Relaxed structures: Sc2In2AlN5

In Sc2In2AlN5, one Al atom in 4 was replaced by Co or Cd. All runs used one cell of 40 atoms, in which the atoms and the lattice relaxed.

Co substituting for Al in Sc2In2AlN5 (R3m), 1 in 4, relaxed in PBEsol (Quantum ESPRESSO):
{"group": "R3m", "cell": {"a": 6.315, "c": 38.374}, "sites": [["Al", "9b", 0.1668, 0.3336, 0.5351], ["Co", "3a", 0, 0, 0.2044], ["In", "3a", 0, 0, 0.3991], ["In", "3a", 0, 0, 0.8029], ["In", "9b", 0.0022, 0.5011, 0.8041], ["In", "9b", 0.1669, 0.3337, 0.7322], ["N", "3a", 0, 0, 0.1016], ["N", "3a", 0, 0, 0.2973], ["N", "3a", 0, 0, 0.5066], ["N", "3a", 0, 0, 0.6969], ["N", "3a", 0, 0, 0.8978], ["N", "9b", 0.0014, 0.5007, 0.2975], ["N", "9b", 0.1667, 0.3335, 0.8414], ["N", "9b", 0.1668, 0.3336, 0.0303], ["N", "9b", 0.1669, 0.3338, 0.4353], ["N", "9b", 0.1673, 0.3346, 0.2304], ["Sc", "3a", 0, 0, 0.5974], ["Sc", "3a", 0, 0, 0.9969], ["Sc", "9b", 0.0001, 0.5001, 0.9974], ["Sc", "9b", 0.1683, 0.3366, 0.9296]]}

Cd substituting for Al in Sc2In2AlN5 (R3m), 1 in 4, spin-polarized, relaxed in PBEsol (Quantum ESPRESSO):
{"group": "R3m", "cell": {"a": 6.372, "c": 38.744}, "sites": [["Al", "9b", 0.168, 0.336, 0.1312], ["Cd", "3a", 0, 0, 0.7973], ["In", "3a", 0, 0, 0.1986], ["In", "3a", 0, 0, 0.6013], ["In", "9b", 0.0006, 0.5003, 0.1968], ["In", "9b", 0.0008, 0.5004, 0.6013], ["N", "3a", 0, 0, 0.1014], ["N", "3a", 0, 0, 0.3032], ["N", "3a", 0, 0, 0.494], ["N", "3a", 0, 0, 0.7024], ["N", "3a", 0, 0, 0.8983], ["N", "9b", 0.0002, 0.5001, 0.303], ["N", "9b", 0.0025, 0.5013, 0.7014], ["N", "9b", 0.0223, 0.5112, 0.1008], ["N", "9b", 0.1676, 0.3353, 0.2328], ["N", "9b", 0.1791, 0.3582, 0.8285], ["Sc", "3a", 0, 0, 0.0023], ["Sc", "3a", 0, 0, 0.4009], ["Sc", "9b", 0.1668, 0.3336, 0.3353], ["Sc", "9b", 0.167, 0.334, 0.7357]]}
